Crystal record: Ag2PdCl4 (Immm)

This crystal was modelled from K2PdF4 (C2/m) by replacing K by Na, then replacing Na by Ag, then replacing F by Cl.

Structure relaxed by r2SCAN in our DFT code. Also run on that structure: the hybrid HSE06 (our DFT code). Relaxed separately: PBEsol (our DFT code) and GAM (VASP).

Computing times, on virtual CPUs of a shared AMD EPYC server
Method | k-points | One run
r2SCAN (our DFT code) | 6×6×6 | 52 s on 1 CPU
PBEsol (our DFT code) | 6×6×6 | 34 s on 1 CPU
GAM (VASP) | 6×6×6 | not given
r2SCAN (our DFT code, second run) | 6×6×6 | 28 s on 1 CPU
HSE06 (our DFT code) | 4×4×4 | 40 s on 2 CPUs
PBEsol+DMFT (w2dynamics) | 10×10×10 | not given
One run is the wall time to compute the 7-atom cell from scratch, at fixed geometry with those k-points, plus any analysis of its bands, orbitals and charges, which differs between methods. Semilocal runs correct the energies, forces and stresses of HSE06 (our DFT code) for a coarse k-mesh, and a single run's time leaves them out. DMFT's k-points and times are for primitive cells, which can have fewer atoms, and one run covers its bands and all the iterations of its loop.

GAM is a nonseparable gradient functional of the Minnesota family, made for molecules, including those with transition metals. GAM typically makes a semiconductor's gap 0.7 eV too narrow. The HSE06 k-mesh is coarse, which can put its gap about 0.05 eV off.

Property | Method and value
Band gap (eV) | r2SCAN gives 0.97, HSE06 gives 2.15, PBEsol gives 0.63, GAM gives 0.95
Formation energy (eV/atom) | r2SCAN gives −0.627, PBEsol gives −0.458, GAM gives −0.564
Volume per atom (Å³) | r2SCAN gives 23.73, PBEsol gives 22.67, GAM gives 26.26
Harmonic-mean electron mass (m_e) | r2SCAN gives 0.930, PBEsol gives 0.804
Harmonic-mean hole mass (m_e) | PBEsol gives 1.13
Highest TO phonon at Γ (cm⁻¹) | r2SCAN gives 322, PBEsol gives 334, GAM gives 274

In r2SCAN the gap is indirect; the valence edge is mainly Cl p, Ag d and Pd d; the conduction edge is mainly Pd d and Cl p. The machine-learned potential SevenNet-0 has no result, as it relaxes the crystal to another structure. Dynamical mean-field theory (PBEsol+DMFT in w2dynamics; U = 5.2 eV and J = 0.7 eV on Pd d; a static U of 4 eV on Cl p) describes the paramagnet at 600 K. Such results depend on U and J, and a gap is typically 0.6 eV off. The paramagnet is an insulator, whose states are 15% Pd d just below the gap and 43% just above. It has a gap of about 0.6 eV and no large unscreened d moment.

At 0 K, r2SCAN finds no imaginary vibration at the zone centre, though PBEsol finds almost no stiffness against one strain.

The crystal is orthorhombic (Immm). Its primitive cell in extended XYZ format, in Å:
7
Lattice="6.5761 -3.3952 -0.6549 6.5761 3.3952 -0.6549 -0.7618 0 3.7963" pbc="T T T"
Cl 8.208 -1.783 -0.327
Cl 4.183 1.783 2.814
Cl 4.183 -1.783 2.814
Cl 8.208 1.783 -0.327
Ag 3.924 0 0.787
Ag 8.467 0 1.699
Pd 0 0 0

Ag has 6 Cl at 2.71 to 2.84 Å; Pd has 4 Cl at 2.32 Å.